Relaxed structures from a DFT study of Ir on Hf's site in HfO2 (Pca21)

They can include metastable forms and reference structures, such as a clean host or a free molecule. Learned potentials proposed many of the starting structures, and made any amorphous part.

A periodic cell (Hf63IrO128, charge -2, atomic moments summing to 0.9 μB), relaxed in r2SCAN:
192
Lattice="0 10.0601 10.1175 0 10.0601 -10.1175 -10.4923 10.0601 0" pbc="T T T"
O -1.223 10.327 -8.895
O -3.848 14.903 -8.858
O -6.46 15.284 -8.858
O -9.088 19.946 -8.857
O -7.174 17.958 -8.288
O -1.947 12.972 -8.233
Hf -0.17 8.944 -7.637
Hf -2.782 11.232 -7.616
Hf -5.421 13.921 -7.592
Hf -8.049 16.276 -7.579
O -1.397 10.259 -6.348
O -4.047 14.905 -6.325
O -6.668 15.267 -6.326
O -9.237 19.852 -6.313
O -0.7 7.89 -5.784
O -3.313 12.225 -5.76
O -5.944 12.913 -5.784
O -3.333 17.263 -5.79
O -5.952 17.944 -5.78
O -8.557 17.23 -5.746
O -0.706 13.009 -5.594
O -8.441 22.204 -5.556
Hf -2.426 8.896 -5.074
Hf -5.064 11.235 -5.065
Hf -5.077 16.267 -5.054
Hf -7.702 18.941 -5.06
Hf -10.282 21.326 -5.123
Hf -7.698 13.907 -5.046
Hf -2.473 13.921 -5.027
Hf -10.324 16.268 -5.05
O -1.197 5.203 -3.789
O -3.824 9.871 -3.81
O -6.447 10.227 -3.816
O -1.2 10.27 -3.828
O -9.065 14.901 -3.788
O -3.842 14.916 -3.783
O -6.452 15.277 -3.793
O -1.212 15.284 -3.783
O -9.091 19.922 -3.797
O -3.832 19.924 -3.805
O -6.459 20.311 -3.803
O -9.069 24.968 -3.773
O -1.914 7.894 -3.261
O -7.152 12.899 -3.258
O -4.548 17.272 -3.251
O -1.904 17.911 -3.305
O -4.546 12.227 -3.247
O -1.959 12.949 -3.183
O -9.793 17.264 -3.243
O -7.176 17.947 -3.241
O -9.814 22.278 -3.211
O -7.163 23.005 -3.192
Hf -0.17 8.905 -2.553
Hf -0.165 3.802 -2.493
Hf -2.782 6.2 -2.532
Hf -5.406 8.889 -2.54
Hf -8.072 11.185 -2.536
Hf -2.791 11.232 -2.537
Hf -5.436 13.907 -2.518
Hf -0.181 13.912 -2.526
Hf -8.05 16.26 -2.523
Hf -2.793 16.277 -2.525
Hf -5.432 18.951 -2.529
Hf -8.058 21.3 -2.548
O -1.562 20.134 -1.406
O -1.422 5.222 -1.267
O -4.012 9.861 -1.279
O -6.587 10.289 -1.282
O -1.408 10.25 -1.286
O -9.29 14.92 -1.259
O -4.048 14.902 -1.26
O -6.676 15.271 -1.265
O -1.424 15.277 -1.259
O -9.293 19.931 -1.278
O -4.112 19.953 -1.268
O -6.695 20.306 -1.274
O -9.291 24.944 -1.258
O -8.549 12.258 -0.807
O -0.696 2.901 -0.693
O -3.33 7.205 -0.728
O -5.951 7.888 -0.743
O -0.708 7.887 -0.727
O -3.328 12.228 -0.716
O -5.946 12.936 -0.692
O -0.707 12.922 -0.703
O -8.584 17.261 -0.712
O -3.337 17.274 -0.731
O -5.963 17.939 -0.72
O -0.688 17.925 -0.705
O -8.57 22.288 -0.711
O -3.326 22.282 -0.711
O -5.945 22.988 -0.708
O -8.531 27.252 -0.657
Hf -2.422 3.835 0.013
Hf -5.074 6.202 -0.006
Hf -7.697 8.915 -0.039
Hf -2.447 8.888 -0.013
Hf -5.072 11.23 -0.013
Hf -7.731 13.899 0.007
Hf -2.456 13.918 -0.001
Hf -10.34 16.255 0.002
Hf -5.078 16.26 0
Hf -7.704 18.94 -0.007
Hf -2.444 18.969 -0.011
Hf -10.317 21.297 -0.011
Hf -5.087 21.3 0.002
Hf -7.7 23.982 -0.003
Hf -10.308 26.324 0.016
Ir -10.124 11.485 0.309
O -6.453 10.242 1.242
O -1.209 10.248 1.239
O -9.081 19.931 1.24
O -1.232 5.246 1.263
O -3.831 9.878 1.25
O -9.112 14.863 1.293
O -3.831 14.909 1.262
O -6.465 15.277 1.265
O -1.211 15.281 1.271
O -3.842 19.928 1.253
O -6.46 20.3 1.255
O -9.077 24.951 1.278
O -4.544 7.208 1.795
O -1.926 7.891 1.8
O -4.559 12.235 1.818
O -7.213 12.919 1.831
O -1.927 12.918 1.808
O -9.786 17.254 1.806
O -4.538 17.263 1.806
O -7.169 17.94 1.814
O -1.909 17.976 1.819
O -9.793 22.288 1.805
O -4.543 22.291 1.815
O -7.161 22.974 1.798
O -9.793 27.328 1.83
Hf -2.803 6.199 2.521
Hf -5.427 8.888 2.522
Hf -0.177 8.881 2.51
Hf -2.803 11.234 2.524
O -9.881 12.11 2.532
Hf -5.428 13.92 2.535
Hf -0.174 13.916 2.533
Hf -8.051 16.25 2.537
Hf -2.787 16.279 2.529
Hf -5.416 18.947 2.521
Hf -8.042 21.292 2.514
Hf -0.206 3.863 2.608
Hf -8.047 11.221 2.567
O -9.28 19.929 3.746
O -1.423 5.227 3.8
O -4.036 9.874 3.781
O -6.639 10.243 3.786
O -1.414 10.239 3.758
O -9.274 14.896 3.831
O -4.039 14.909 3.783
O -6.657 15.283 3.793
O -1.422 15.278 3.794
O -4.027 19.934 3.778
O -6.656 20.308 3.777
O -9.3 24.959 3.8
O -0.695 7.882 4.314
O -3.32 12.228 4.337
O -5.926 12.933 4.345
O -0.71 12.914 4.324
O -8.572 17.261 4.338
O -3.323 17.269 4.334
O -5.939 17.946 4.327
O -8.568 22.297 4.307
Hf -7.69 18.945 5.046
Hf -10.316 21.28 5.027
Hf -2.438 8.879 5.056
Hf -5.069 11.231 5.055
Hf -7.678 13.921 5.1
Hf -2.44 13.912 5.065
Hf -10.319 16.277 5.094
Hf -5.066 16.266 5.057
O -9.084 19.949 6.239
O -1.2 10.253 6.272
O -3.819 14.907 6.314
O -6.435 15.275 6.322
O -7.153 17.937 6.85
O -9.779 22.288 6.819
O -4.556 12.235 6.857
O -1.921 12.91 6.867
O -9.782 17.265 6.887
O -4.531 17.262 6.861
Hf -0.168 8.925 7.632
Hf -2.797 11.216 7.589
Hf -5.406 13.915 7.597
Hf -8.045 16.279 7.614
O -9.072 19.712 8.702
O -4.031 14.907 8.846
O -6.65 15.274 8.848

A periodic cell (Hf63IrO128, atomic moments summing to 1 μB), relaxed in r2SCAN:
192
Lattice="0 10.0601 10.1175 0 10.0601 -10.1175 -10.4923 10.0601 0" pbc="T T T"
O -1.158 10.27 -8.921
O -3.827 14.895 -8.857
O -6.454 15.279 -8.849
O -9.069 19.958 -8.84
O -1.917 12.941 -8.27
O -7.173 17.958 -8.301
Hf -0.179 8.893 -7.598
Hf -2.785 11.243 -7.592
Hf -5.42 13.914 -7.579
Hf -8.046 16.262 -7.574
O -1.411 10.246 -6.345
O -4.044 14.902 -6.322
O -6.668 15.272 -6.32
O -9.273 19.926 -6.325
O -0.704 7.886 -5.775
O -3.326 12.228 -5.774
O -5.952 12.915 -5.771
O -0.705 12.924 -5.756
O -8.578 17.256 -5.768
O -3.34 17.268 -5.787
O -5.958 17.942 -5.779
O -8.57 22.295 -5.767
Hf -2.448 8.884 -5.06
Hf -5.075 11.23 -5.055
Hf -5.076 16.263 -5.052
Hf -10.318 21.291 -5.057
Hf -7.701 13.912 -5.049
Hf -2.456 13.909 -5.044
Hf -10.328 16.259 -5.043
Hf -7.702 18.937 -5.046
O -1.198 5.202 -3.772
O -3.832 9.866 -3.793
O -6.455 10.248 -3.789
O -1.211 10.243 -3.805
O -9.076 14.897 -3.784
O -3.833 14.902 -3.791
O -6.456 15.273 -3.793
O -1.208 15.264 -3.787
O -9.082 19.93 -3.794
O -3.836 19.921 -3.794
O -6.459 20.306 -3.79
O -9.077 24.962 -3.785
O -1.92 7.874 -3.252
O -1.913 17.915 -3.29
O -4.544 12.231 -3.247
O -7.17 12.914 -3.239
O -1.924 12.912 -3.238
O -9.789 17.261 -3.244
O -4.55 17.259 -3.247
O -7.174 17.942 -3.247
O -9.796 22.29 -3.247
O -7.173 22.977 -3.243
Hf -0.154 3.818 -2.5
Hf -2.786 6.185 -2.511
Hf -5.421 8.88 -2.524
Hf -0.181 8.882 -2.528
Hf -8.066 11.233 -2.52
Hf -2.802 11.231 -2.523
Hf -5.422 13.914 -2.524
Hf -0.176 13.913 -2.518
Hf -8.048 16.262 -2.522
Hf -2.798 16.263 -2.525
Hf -5.429 18.943 -2.52
Hf -8.05 21.292 -2.522
O -1.588 20.14 -1.383
O -4.051 9.871 -1.264
O -6.693 10.228 -1.264
O -1.427 10.236 -1.271
O -9.282 14.908 -1.256
O -4.045 14.896 -1.261
O -6.657 15.285 -1.263
O -1.426 15.268 -1.262
O -9.304 19.93 -1.263
O -4.116 19.944 -1.254
O -6.697 20.301 -1.259
O -9.289 24.967 -1.256
O -1.415 5.147 -1.243
O -0.654 2.762 -0.674
O -3.325 7.192 -0.715
O -5.952 7.881 -0.709
O -0.719 7.866 -0.728
O -3.334 12.231 -0.715
O -8.549 12.261 -0.71
O -5.961 12.916 -0.719
O -0.712 12.912 -0.715
O -8.582 17.262 -0.713
O -3.34 17.266 -0.733
O -5.967 17.94 -0.714
O -0.717 17.914 -0.715
O -8.584 22.297 -0.718
O -3.33 22.28 -0.714
O -5.958 22.978 -0.72
O -8.585 27.343 -0.729
Hf -2.439 3.806 0.032
Hf -5.07 6.187 0
Hf -7.686 8.872 0.011
Hf -2.455 8.882 0.006
Hf -5.079 11.237 0.004
Hf -2.455 13.916 0.008
Hf -7.687 13.951 0.017
Hf -10.322 16.261 0.01
Hf -5.068 16.27 0.004
Hf -7.703 18.942 0.011
Hf -2.465 18.947 -0.003
Hf -10.324 21.293 0.006
Hf -5.091 21.296 0.011
Hf -7.699 23.975 0.006
Hf -10.326 26.321 0.008
Ir -10.123 11.293 0.178
O -1.211 5.231 1.278
O -3.83 9.873 1.264
O -6.443 10.246 1.272
O -1.21 10.245 1.255
O -9.082 14.901 1.28
O -3.829 14.907 1.269
O -6.451 15.283 1.27
O -1.208 15.283 1.273
O -9.078 19.934 1.268
O -3.816 19.942 1.269
O -6.451 20.302 1.271
O -9.073 24.963 1.273
O -4.546 7.199 1.806
O -1.921 7.887 1.809
O -4.545 12.238 1.807
O -7.165 12.921 1.815
O -1.919 12.917 1.812
O -9.785 17.265 1.811
O -4.535 17.271 1.809
O -7.164 17.947 1.822
O -1.915 17.966 1.83
O -9.788 22.294 1.814
O -4.536 22.299 1.815
O -7.161 22.971 1.808
O -9.779 27.333 1.806
O -9.798 12.239 1.902
Hf -2.805 6.206 2.534
Hf -5.408 8.879 2.538
Hf -0.175 8.889 2.53
Hf -2.798 11.236 2.533
Hf -5.414 13.922 2.542
Hf -0.175 13.914 2.54
Hf -8.044 16.274 2.549
Hf -2.795 16.271 2.539
Hf -5.414 18.947 2.54
Hf -8.041 21.293 2.536
Hf -0.194 3.909 2.569
Hf -7.992 11.24 2.576
O -1.427 5.224 3.807
O -4.04 9.875 3.794
O -6.651 10.241 3.808
O -1.418 10.245 3.776
O -9.291 14.92 3.815
O -4.041 14.906 3.801
O -6.663 15.277 3.798
O -1.422 15.275 3.805
O -9.284 19.928 3.799
O -4.035 19.933 3.795
O -6.662 20.306 3.798
O -9.293 24.963 3.799
O -0.708 7.886 4.325
O -3.327 12.234 4.346
O -5.957 12.91 4.337
O -0.707 12.909 4.339
O -3.331 17.264 4.342
O -5.95 17.948 4.347
O -8.571 22.292 4.333
O -8.576 17.267 4.352
Hf -2.448 8.885 5.059
Hf -5.069 11.235 5.074
Hf -7.695 13.924 5.076
Hf -2.441 13.908 5.08
Hf -10.327 16.286 5.095
Hf -5.071 16.268 5.074
Hf -7.697 18.948 5.073
Hf -10.319 21.289 5.056
O -1.204 10.246 6.289
O -3.823 14.903 6.326
O -6.452 15.275 6.326
O -9.079 19.919 6.346
O -9.777 22.296 6.84
O -4.556 12.24 6.863
O -1.912 12.904 6.889
O -9.796 17.267 6.886
O -4.535 17.255 6.883
O -7.16 17.942 6.873
Hf -0.218 8.903 7.62
Hf -2.811 11.218 7.591
Hf -5.422 13.916 7.597
Hf -8.054 16.269 7.593
O -4.041 14.892 8.853
O -6.67 15.281 8.856
O -9.362 20.013 8.879

A periodic cell (Hf63IrO128, charge +2, atomic moments summing to 2.8 μB), relaxed in r2SCAN:
192
Lattice="0 10.0601 10.1175 0 10.0601 -10.1175 -10.4923 10.0601 0" pbc="T T T"
O -1.017 10.279 -9.031
O -3.83 14.893 -8.851
O -6.453 15.277 -8.845
O -1.892 12.924 -8.29
O -7.142 17.945 -8.289
Hf -0.155 8.86 -7.584
Hf -2.821 11.284 -7.554
Hf -5.433 13.92 -7.565
Hf -8.036 16.239 -7.575
O -1.404 10.249 -6.406
O -9.257 19.94 -6.354
O -4.04 14.901 -6.321
O -6.668 15.27 -6.314
O -0.695 7.898 -5.797
O -3.343 12.232 -5.772
O -5.958 12.913 -5.767
O -0.713 12.91 -5.787
O -8.581 17.261 -5.783
O -3.345 17.272 -5.798
O -5.951 17.935 -5.771
O -8.575 22.306 -5.789
Hf -2.454 8.893 -5.072
Hf -10.323 16.27 -5.062
Hf -10.314 21.29 -5.064
Hf -5.089 11.227 -5.043
Hf -7.698 13.902 -5.05
Hf -2.456 13.91 -5.037
Hf -5.076 16.257 -5.044
Hf -7.693 18.924 -5.04
O -1.194 5.218 -3.788
O -3.841 9.857 -3.795
O -1.216 10.239 -3.838
O -6.465 10.253 -3.776
O -9.093 14.888 -3.789
O -3.835 14.89 -3.793
O -1.207 15.247 -3.796
O -6.463 15.259 -3.789
O -9.086 19.921 -3.809
O -3.834 19.911 -3.793
O -6.459 20.298 -3.783
O -9.072 24.957 -3.785
O -1.918 7.867 -3.278
O -7.174 17.929 -3.252
O -1.91 17.891 -3.321
O -9.793 22.282 -3.265
O -7.167 22.969 -3.251
O -4.549 12.224 -3.243
O -7.178 12.905 -3.228
O -1.923 12.899 -3.249
O -9.784 17.247 -3.247
O -4.548 17.248 -3.246
Hf -0.14 3.859 -2.589
Hf -2.778 6.189 -2.51
Hf -5.414 8.871 -2.529
Hf -0.186 8.875 -2.544
Hf -8.037 11.215 -2.547
Hf -2.806 11.225 -2.525
Hf -5.418 13.906 -2.524
Hf -0.17 13.898 -2.52
Hf -2.797 16.243 -2.536
Hf -8.038 16.261 -2.53
Hf -5.427 18.939 -2.517
Hf -8.048 21.282 -2.526
O -1.645 20.085 -1.423
O -4.067 9.869 -1.258
O -1.431 10.216 -1.288
O -4.043 14.886 -1.262
O -6.648 15.286 -1.263
O -1.421 15.26 -1.266
O -9.309 19.911 -1.267
O -6.712 20.292 -1.252
O -9.284 24.967 -1.261
O -1.396 5.047 -1.249
O -6.732 10.197 -1.25
O -9.277 14.825 -1.241
O -4.145 19.951 -1.247
O -0.725 7.825 -0.758
O -3.342 17.262 -0.756
O -3.311 7.169 -0.713
O -5.926 7.869 -0.708
O -3.334 12.228 -0.717
O -5.982 12.898 -0.722
O -0.712 12.902 -0.72
O -8.577 17.223 -0.716
O -5.971 17.93 -0.718
O -0.719 17.905 -0.728
O -8.583 22.296 -0.73
O -3.297 22.287 -0.717
O -5.949 22.973 -0.723
O -8.584 27.368 -0.75
O -0.613 2.575 -0.636
O -8.523 12.194 -0.611
Hf -5.067 6.172 0
Hf -7.617 8.806 0.049
Hf -2.449 8.871 0.001
Hf -5.063 11.237 0.02
Hf -2.452 13.912 0.006
Hf -7.647 13.984 0.036
Hf -10.313 16.253 0.01
Hf -5.061 16.269 -0.006
Hf -7.702 18.927 0.01
Hf -2.488 18.923 -0.023
Hf -10.314 21.287 0.001
Hf -5.095 21.292 0.014
Hf -7.699 23.967 0.005
Hf -10.323 26.312 -0.008
Hf -2.505 3.833 0.057
Ir -10.064 11.292 0.189
O -8.983 9.956 1.247
O -1.195 10.237 1.242
O -1.219 5.228 1.27
O -3.803 9.872 1.267
O -6.394 10.23 1.299
O -9.084 14.887 1.291
O -3.822 14.917 1.27
O -6.448 15.276 1.265
O -1.199 15.295 1.27
O -9.063 19.931 1.27
O -3.763 19.98 1.273
O -6.428 20.289 1.273
O -9.072 24.962 1.268
O -4.534 7.195 1.797
O -1.91 7.887 1.805
O -9.789 12.25 1.839
O -4.532 12.244 1.806
O -7.162 12.921 1.817
O -1.908 12.923 1.813
O -9.782 17.258 1.795
O -4.509 17.29 1.78
O -7.155 17.937 1.826
O -1.893 17.993 1.821
O -9.782 22.289 1.814
O -4.533 22.323 1.81
O -7.159 22.966 1.808
O -9.743 27.353 1.78
Hf -2.806 6.225 2.541
Hf -0.165 8.888 2.527
Hf -2.78 11.237 2.529
Hf -0.167 13.911 2.536
Hf -2.782 16.278 2.535
Hf -5.409 18.94 2.547
Hf -8.038 21.289 2.543
Hf -0.207 3.947 2.586
Hf -5.366 8.869 2.559
Hf -7.918 11.241 2.618
Hf -5.395 13.924 2.553
Hf -8.045 16.279 2.561
O -1.424 5.218 3.799
O -4.02 9.882 3.797
O -6.628 10.231 3.824
O -1.401 10.252 3.766
O -9.296 14.923 3.82
O -4.03 14.911 3.8
O -6.657 15.274 3.796
O -1.412 15.28 3.801
O -9.281 19.923 3.81
O -4.042 19.943 3.8
O -6.659 20.303 3.806
O -9.282 24.964 3.797
O -0.708 7.881 4.315
O -3.323 12.237 4.345
O -5.962 12.893 4.322
O -8.575 17.266 4.35
O -3.329 17.275 4.328
O -5.947 17.944 4.346
O -8.569 22.284 4.346
O -0.696 12.919 4.353
Hf -2.445 8.891 5.042
Hf -5.061 11.231 5.083
Hf -7.692 13.927 5.079
Hf -2.444 13.911 5.072
Hf -10.327 16.292 5.103
Hf -5.062 16.266 5.077
Hf -7.698 18.942 5.072
Hf -10.319 21.286 5.061
O -1.209 10.243 6.276
O -3.813 14.901 6.333
O -6.446 15.268 6.323
O -9.074 19.903 6.371
O -4.549 12.239 6.858
O -1.885 12.904 6.894
O -4.525 17.247 6.89
O -9.79 17.255 6.881
O -7.144 17.93 6.863
O -9.76 22.29 6.873
Hf -0.26 8.875 7.596
Hf -2.813 11.217 7.582
Hf -5.423 13.909 7.594
Hf -8.048 16.26 7.586
O -4.04 14.885 8.86
O -6.666 15.279 8.857
O -9.495 20.104 8.883

A periodic cell (Hf31IrO64, charge -1), relaxed in r2SCAN:
96
Lattice="10.4923 0 0 5.2462 -10.0601 0 5.2462 0 -10.1175" pbc="T T T"
Hf 18.535 -6.221 -10.104
Hf 15.917 -3.878 -10.116
Ir 10.686 -8.767 -9.897
O 14.502 -9.88 -8.875
O 19.715 -9.816 -8.859
O 11.889 -5.23 -8.855
O 14.509 -4.844 -8.853
O 6.588 -0.196 -8.896
O 11.884 -0.202 -8.886
O 17.129 -5.23 -8.842
O 9.265 -4.812 -8.849
O 16.429 -7.895 -8.318
O 8.547 -7.158 -8.254
O 13.812 -7.214 -8.317
O 5.929 -2.869 -8.294
O 11.187 -2.87 -8.313
O 8.544 -2.153 -8.284
O 13.81 -2.151 -8.313
O 11.21 -7.877 -8.173
Hf 12.95 -8.912 -7.606
Hf 18.177 -8.887 -7.607
Hf 10.287 -6.163 -7.566
Hf 15.558 -6.205 -7.59
Hf 7.679 -3.851 -7.587
Hf 12.939 -3.855 -7.593
Hf 5.063 -1.158 -7.615
Hf 10.312 -1.179 -7.608
O 11.701 -0.187 -6.371
O 9.081 -9.872 -6.337
O 14.33 -9.878 -6.342
O 6.438 -5.22 -6.319
O 11.692 -5.208 -6.321
O 9.063 -4.84 -6.313
O 14.309 -4.846 -6.324
O 6.464 -0.204 -6.346
O 7.165 -7.888 -5.786
O 12.427 -7.902 -5.775
O 15.034 -7.204 -5.791
O 7.17 -2.87 -5.768
O 12.413 -2.856 -5.789
O 4.551 -2.179 -5.793
O 9.803 -2.175 -5.786
O 9.798 -7.19 -5.745
Hf 10.679 -8.887 -5.065
Hf 15.918 -8.898 -5.082
Hf 8.057 -1.188 -5.062
Hf 13.301 -1.177 -5.071
Hf 8.038 -6.221 -5.036
Hf 13.296 -6.215 -5.05
Hf 5.417 -3.861 -5.045
Hf 10.671 -3.851 -5.037
O 11.905 -0.168 -3.874
O 9.295 -9.895 -3.812
O 14.541 -9.88 -3.823
O 6.682 -5.218 -3.787
O 11.926 -5.223 -3.795
O 9.304 -4.859 -3.789
O 14.553 -4.87 -3.786
O 6.676 -0.194 -3.813
O 5.956 -7.899 -3.271
O 3.348 -2.198 -3.272
O 8.594 -2.193 -3.269
O 11.21 -7.904 -3.25
O 8.575 -7.225 -3.234
O 13.83 -7.218 -3.25
O 5.965 -2.859 -3.249
O 11.217 -2.869 -3.239
Hf 7.664 -8.935 -2.507
Hf 12.984 -8.911 -2.527
Hf 5.087 -6.248 -2.49
Hf 10.316 -6.231 -2.527
Hf 7.712 -3.857 -2.524
Hf 12.955 -3.869 -2.513
Hf 5.089 -1.17 -2.542
Hf 10.359 -1.153 -2.515
O 1.452 -0.448 -1.433
O 14.364 -9.914 -1.313
O 9.157 -9.843 -1.276
O 11.696 -5.253 -1.27
O 6.461 -5.213 -1.265
O 3.837 -4.862 -1.264
O 9.075 -4.859 -1.265
O 6.494 -0.208 -1.289
O 7.117 -7.903 -0.733
O 12.409 -7.909 -0.717
O 4.514 -7.164 -0.676
O 9.77 -7.209 -0.712
O 1.958 -2.954 -0.655
O 7.169 -2.858 -0.717
O 4.538 -2.179 -0.74
O 9.804 -2.196 -0.723
Hf 10.67 -8.906 -0.022
Hf 8.024 -6.225 -0.005
Hf 5.418 -3.863 -0.009
Hf 2.79 -1.175 -0.046
Hf 8.074 -1.153 -0.028

A periodic cell (Hf31IrO64, charge -3), relaxed in r2SCAN:
96
Lattice="10.4923 0 0 5.2462 -10.0601 0 5.2462 0 -10.1175" pbc="T T T"
Hf 15.854 -8.89 -10.112
Hf 13.184 -6.229 -10.093
Hf 10.647 -3.851 -10.113
Hf 15.906 -3.895 -10.101
Hf 13.283 -1.171 -10.1
Ir 10.443 -7.694 -9.718
O 17.18 -5.287 -8.861
O 14.549 -4.894 -8.863
O 11.83 -0.241 -8.86
O 19.629 -9.982 -8.801
O 14.506 -9.885 -8.847
O 11.949 -5.114 -8.816
O 9.235 -4.782 -8.836
O 6.703 -0.289 -8.744
O 8.742 -7.346 -8.456
O 16.473 -7.914 -8.298
O 13.804 -7.247 -8.339
O 5.944 -2.901 -8.294
O 11.203 -2.847 -8.293
O 13.867 -2.25 -8.332
O 8.588 -2.191 -8.276
O 11.237 -7.912 -7.859
Hf 12.936 -8.955 -7.568
Hf 18.2 -9 -7.635
Hf 15.583 -6.224 -7.616
Hf 7.686 -3.858 -7.597
Hf 12.978 -3.821 -7.556
Hf 10.294 -1.194 -7.594
Hf 5.098 -1.108 -7.646
Hf 10.35 -6.126 -7.544
O 14.353 -4.829 -6.353
O 11.737 -0.208 -6.351
O 14.348 -9.885 -6.313
O 9.114 -9.846 -6.298
O 6.448 -5.211 -6.341
O 11.71 -5.181 -6.299
O 9.061 -4.854 -6.313
O 6.466 -0.221 -6.248
O 7.207 -7.871 -5.871
O 15.055 -7.201 -5.846
O 7.188 -2.846 -5.775
O 4.544 -2.166 -5.804
O 9.812 -2.171 -5.768
O 12.474 -7.924 -5.693
O 9.814 -7.155 -5.687
O 12.431 -2.84 -5.743
Hf 15.94 -8.884 -5.097
Hf 13.286 -6.185 -5.112
Hf 5.447 -3.819 -5.086
Hf 10.72 -8.863 -5.022
Hf 8.047 -6.243 -5.031
Hf 10.671 -3.828 -5.003
Hf 8.056 -1.151 -5.004
Hf 13.336 -1.151 -5.031
O 9.346 -9.893 -3.782
O 14.617 -9.858 -3.808
O 6.697 -5.162 -3.823
O 11.935 -5.191 -3.797
O 9.308 -4.858 -3.776
O 14.546 -4.801 -3.832
O 11.95 -0.118 -3.845
O 6.746 -0.138 -3.73
O 13.813 -7.178 -3.454
O 6.002 -7.807 -3.393
O 5.96 -2.812 -3.273
O 8.607 -2.224 -3.294
O 11.214 -7.867 -3.196
O 8.561 -7.228 -3.227
O 11.212 -2.843 -3.223
O 3.336 -2.166 -3.236
Hf 5.053 -6.184 -2.626
Hf 10.29 -6.224 -2.503
Hf 7.704 -3.845 -2.52
Hf 12.936 -3.835 -2.511
Hf 5.105 -1.138 -2.497
Hf 7.595 -8.902 -2.445
Hf 13.051 -8.763 -2.417
Hf 10.319 -1.136 -2.448
O 1.354 -0.384 -1.364
O 8.905 -0.048 -1.384
O 14.664 -7.447 -1.314
O 6.41 -5.194 -1.3
O 11.683 -5.232 -1.282
O 9.025 -4.866 -1.255
O 3.86 -4.848 -1.28
O 9.064 -9.825 -1.243
O 6.384 -0.148 -1.227
O 12.313 -7.863 -0.655
O 6.973 -7.839 -0.745
O 9.693 -7.218 -0.72
O 1.949 -2.936 -0.656
O 7.127 -2.851 -0.74
O 4.521 -2.167 -0.713
O 9.788 -2.249 -0.715
Hf 13.368 -6.224 -0.024
Hf 2.724 -1.142 0.001

A periodic cell (Hf31IrO64, charge +3, net moment 2 μB), relaxed in HSE06:
96
Lattice="10.4923 0 0 5.2462 -10.0601 0 5.2462 0 -10.1175" pbc="T T T"
Ir 10.723 -8.937 -10.083
Hf 15.929 -8.893 -10.101
Hf 13.299 -6.186 -10.089
Hf 10.676 -3.893 -10.109
Hf 8.119 -1.236 -10.086
Hf 13.28 -1.198 -10.11
Hf 18.436 -6.174 -10.04
O 19.878 -9.817 -8.931
O 14.496 -4.841 -8.856
O 6.636 -0.133 -8.935
O 14.57 -9.887 -8.837
O 11.874 -5.245 -8.831
O 17.116 -5.188 -8.839
O 9.253 -4.824 -8.847
O 11.962 -0.152 -8.825
O 11.143 -7.955 -8.492
O 16.441 -7.849 -8.333
O 8.563 -7.168 -8.278
O 13.792 -7.206 -8.307
O 11.197 -2.858 -8.325
O 5.96 -2.837 -8.323
O 8.573 -2.136 -8.28
O 13.82 -2.124 -8.311
Hf 13.01 -8.91 -7.568
Hf 10.289 -6.156 -7.564
Hf 15.547 -6.19 -7.557
Hf 7.688 -3.835 -7.562
Hf 12.933 -3.841 -7.576
Hf 5.077 -1.193 -7.561
Hf 18.165 -8.828 -7.529
Hf 10.366 -1.178 -7.54
O 9.077 -9.874 -6.362
O 6.479 -0.183 -6.368
O 14.331 -9.864 -6.302
O 6.455 -5.206 -6.32
O 11.698 -5.198 -6.316
O 9.095 -4.841 -6.333
O 14.313 -4.838 -6.319
O 11.695 -0.161 -6.27
O 12.366 -7.854 -5.874
O 7.134 -7.874 -5.755
O 9.767 -7.212 -5.809
O 15.012 -7.204 -5.771
O 7.158 -2.855 -5.773
O 12.397 -2.835 -5.799
O 4.537 -2.155 -5.783
O 9.783 -2.163 -5.759
Hf 10.661 -8.89 -5.078
Hf 8.042 -6.192 -5.059
Hf 13.266 -6.198 -5.062
Hf 5.408 -3.838 -5.057
Hf 15.891 -8.87 -5.005
Hf 10.669 -3.847 -5.04
Hf 8.034 -1.175 -5.048
Hf 13.279 -1.169 -5.046
O 9.274 -9.858 -3.806
O 14.506 -9.882 -3.758
O 6.64 -5.224 -3.794
O 11.909 -5.219 -3.778
O 9.271 -4.841 -3.795
O 14.523 -4.83 -3.8
O 6.64 -0.181 -3.814
O 11.91 -0.207 -3.713
O 11.23 -7.872 -3.282
O 8.58 -7.196 -3.252
O 3.348 -2.185 -3.262
O 5.978 -7.886 -3.218
O 13.866 -7.208 -3.244
O 5.968 -2.871 -3.241
O 11.219 -2.874 -3.242
O 8.578 -2.167 -3.228
Hf 5.113 -6.163 -2.613
Hf 7.741 -8.874 -2.544
Hf 12.932 -8.86 -2.544
Hf 10.325 -6.195 -2.526
Hf 7.706 -3.862 -2.521
Hf 12.961 -3.87 -2.516
Hf 5.082 -1.183 -2.544
Hf 10.306 -1.215 -2.544
O 9.073 -9.92 -1.264
O 6.463 -5.296 -1.25
O 9.087 -4.848 -1.257
O 6.511 -0.198 -1.265
O 14.461 -9.784 -1.202
O 11.687 -5.206 -1.24
O 3.845 -5.006 -1.25
O 1.125 -0.102 -1.186
O 12.436 -7.867 -0.736
O 9.731 -7.251 -0.745
O 7.175 -2.898 -0.7
O 1.91 -2.836 -0.74
O 4.546 -2.227 -0.743
O 9.773 -2.151 -0.735
O 7.098 -7.986 -0.646
O 4.607 -7.451 -0.566
Hf 10.64 -3.837 -0.001
